Relaxed structures: Ta2WN3

In Ta2WN3, every W atom was replaced by Ti, V or Nb. Each began in the structure of Ta2WN3, and the atoms and the lattice relaxed within its symmetry.

Ta2WN3 (Amm2), relaxed in PBEsol (our DFT code):
{"group": "Amm2", "cell": {"a": 2.865, "b": 2.898, "c": 15.069}, "sites": [["N", "2a", 0, 0, 0.1107], ["N", "2a", 0, 0, 0.4434], ["N", "2a", 0, 0, 0.7797], ["Ta", "2b", 0.5, 0, 0.6683], ["Ta", "2b", 0.5, 0, 0.9984], ["W", "2b", 0.5, 0, 0.3329]]}

Ta2WN3 (Amm2), relaxed in optB86b-vdW (VASP):
{"group": "Amm2", "cell": {"a": 2.886, "b": 2.913, "c": 15.149}, "sites": [["N", "2a", 0, 0, 0.1107], ["N", "2a", 0, 0, 0.4436], ["N", "2a", 0, 0, 0.7795], ["Ta", "2b", 0.5, 0, 0.6684], ["Ta", "2b", 0.5, 0, 0.9984], ["W", "2b", 0.5, 0, 0.3327]]}

Ta2TiN3 (Amm2), relaxed in PBEsol (our DFT code):
{"group": "Amm2", "cell": {"a": 2.811, "b": 2.908, "c": 15.098}, "sites": [["N", "2a", 0, 0, 0.1112], ["N", "2a", 0, 0, 0.4434], ["N", "2a", 0, 0, 0.7785], ["Ta", "2b", 0.5, 0, 0.6693], ["Ta", "2b", 0.5, 0, 0.9993], ["Ti", "2b", 0.5, 0, 0.3316]]}

Ta2TiN3 (Amm2), relaxed in optB86b-vdW (VASP):
{"group": "Amm2", "cell": {"a": 2.832, "b": 2.925, "c": 15.185}, "sites": [["N", "2a", 0, 0, 0.1112], ["N", "2a", 0, 0, 0.4435], ["N", "2a", 0, 0, 0.7784], ["Ta", "2b", 0.5, 0, 0.6693], ["Ta", "2b", 0.5, 0, 0.9994], ["Ti", "2b", 0.5, 0, 0.3316]]}

Ta2VN3 (Amm2), relaxed in PBEsol (our DFT code):
{"group": "Amm2", "cell": {"a": 2.802, "b": 2.875, "c": 14.805}, "sites": [["N", "2a", 0, 0, 0.1114], ["N", "2a", 0, 0, 0.4402], ["N", "2a", 0, 0, 0.7815], ["Ta", "2b", 0.5, 0, 0.6705], ["Ta", "2b", 0.5, 0, 0.9968], ["V", "2b", 0.5, 0, 0.333]]}

Ta2VN3 (Amm2), relaxed in optB86b-vdW (VASP):
{"group": "Amm2", "cell": {"a": 2.824, "b": 2.893, "c": 14.891}, "sites": [["N", "2a", 0, 0, 0.1114], ["N", "2a", 0, 0, 0.4406], ["N", "2a", 0, 0, 0.7812], ["Ta", "2b", 0.5, 0, 0.6705], ["Ta", "2b", 0.5, 0, 0.9969], ["V", "2b", 0.5, 0, 0.3328]]}

Ta2NbN3 (Amm2), relaxed in optB86b-vdW (VASP):
{"group": "Amm2", "cell": {"a": 2.893, "b": 2.948, "c": 15.324}, "sites": [["N", "2a", 0, 0, 0.1112], ["N", "2a", 0, 0, 0.4465], ["N", "2a", 0, 0, 0.7757], ["Nb", "2b", 0.5, 0, 0.3329], ["Ta", "2b", 0.5, 0, 0.0003], ["Ta", "2b", 0.5, 0, 0.6668]]}
